Computed properties of W2RuPt9 (P4/mmm)

W2RuPt9 was derived from Cr2FePt9 (P4/mmm) by replacing Cr by W, then replacing Fe by Ru.

We optimised the atoms and lattice with plane-wave r2SCAN in our DFT code, keeping the symmetry. For comparison we relaxed it with the hybrid HSE06 (our DFT code), PBEsol (our DFT code) and the machine-learned potential PET-OMat-S.

Computing times, on virtual CPUs of a shared AMD EPYC server
Method | k-points | One run
r2SCAN (our DFT code) | 9×9×3 | 66 s on 1 CPU
PBEsol (our DFT code) | 9×9×3 | 58 s on 1 CPU
r2SCAN (our DFT code, second run) | 9×9×3 | 47 s on 1 CPU
r2SCAN-L (VASP) | 9×9×3 | not given
HISS (our DFT code) | 9×9×3 | 56 s on 12 CPUs
HSE06 (our DFT code) | 9×9×3 | 77 s on 12 CPUs
PET-OMat-S | n/a | under 1 s on 1 CPU
PBEsol+DMFT (w2dynamics) | 10×10×4 | not given
One run is the wall time to compute the 12-atom cell from scratch, at fixed geometry with those k-points, plus any analysis of its bands, orbitals and charges, which differs between methods. DMFT's k-points and times are for primitive cells, which can have fewer atoms, and one run covers its bands and all the iterations of its loop.

HSE06 tends to make a metal's bands too wide and its moments too large, so a GGA is often nearer to measurement. The density of states is a broadened average over interpolated bands, and can be 20% or more from the value at the Fermi level itself.

Property | r2SCAN | HSE06 | PBEsol | PET-OMat-S
Formation energy (eV/atom) | −0.047 | −0.067 | −0.070 | −0.066
Volume per atom (Å³) | 15.17 | 15.03 | 14.94 | 15.53
Bulk modulus (GPa) | 287 | 290 | 300 | 250
Density of states within 0.4 eV of E_F (states/eV per atom) | 1.11 | 0.77 | 1.16 | n/a
Shear modulus (GPa) | 101 | 103 | 111 | 80
Debye temperature from elasticity (K) | 302 | 304 | 315 | 270
Highest phonon at Γ (cm⁻¹) | n/a | 185 | 185 | 169

It has no band gap in r2SCAN, and the states at the Fermi level are mainly Pt d, W d and Ru d. It has none in HISS or HSE06 either. Dynamical mean-field theory (PBEsol+DMFT in w2dynamics; U = 4.7 eV and J = 0.62 eV on Ru d) describes the paramagnet at 600 K. Such results depend on U and J. The paramagnet is a Fermi liquid. It has a mass enhancement of 1.2 and no large unscreened d moment.

At 0 K, PBEsol finds no imaginary vibration at the zone centre.

The crystal is tetragonal (P4/mmm). Its primitive cell in POSCAR format:
W2RuPt9
1.0
3.9454 0 0
0 3.9454 0
0 0 11.6941
W Ru Pt
2 1 9
Direct
0 0 0.3252
0 0 0.6748
0 0 0
0.5 0.5 0
0 0.5 0.5
0.5 0 0.5
0.5 0.5 0.3351
0.5 0.5 0.6649
0 0.5 0.17
0 0.5 0.83
0.5 0 0.17
0.5 0 0.83